Crystal record: Ba2Ti2O5S (Pmm2)

The starting structure is that of BaTiO3 (P4mm), with 1/6 of the O replaced by S in one ordered arrangement.

Method
VASP relaxed the cell in PBE, with PBE PAW potentials (O, S, Ti_sv, Ba_sv), a 520 eV cutoff, Gaussian smearing of 0.1 eV. That geometry also served for SCAN (VASP). A copy was also relaxed with the machine-learned potential MACE-MPA-0.

Computing times, on virtual CPUs of a shared server
Method | k-points | One run
PBE (VASP) | 7×4×8 | 4.6 min on 2 CPUs
SCAN (VASP) | 7×4×8 | 4.1 min on 6 CPUs
MACE-MPA-0 | n/a | under 1 s on 1 CPU
One run is the wall time to compute the 10-atom cell from scratch, at fixed geometry with those k-points, plus any analysis of its bands, orbitals and charges, which differs between methods.

A machine-learned potential finds that this structure, once disturbed, distorts and gains at least 50 meV per atom. The formation energy's elemental references include the S8 molecule.

Properties
Method | Band gap (eV) | Formation energy (eV/atom) | Volume per atom (Å³) | Harmonic-mean electron mass (m_e)
PBE | 1.29 | −2.708 | 15.65 | 0.589
MACE-MPA-0 | n/a | −2.825 | 15.52 | n/a
SCAN | 1.59 | n/a | n/a | n/a

In PBE the gap is indirect; the valence edge is mainly O p; the conduction edge is mainly Ti d.

Stability
At 0 K, MACE-MPA-0 finds it unstable, with imaginary vibration at the zone centre (down to 317i cm⁻¹).

Structure
data_Ba2Ti2O5S
_symmetry_space_group_name_H-M 'Pmm2'
_symmetry_Int_Tables_number 25
_cell_length_a 4.519
_cell_length_b 7.859
_cell_length_c 4.407
_cell_angle_alpha 90
_cell_angle_beta 90
_cell_angle_gamma 90
loop_
_atom_site_label
_atom_site_fract_x
_atom_site_fract_y
_atom_site_fract_z
O1 0 0.2441 0.0547
O2 0.5 0 0.0764
O3 0 0 0.5252
O4 0 0.5 0.5302
S1 0.5 0.5 0.0529
Ti1 0 0 0.1187
Ti2 0 0.5 0.1356
Ba1 0.5 0.2278 0.5858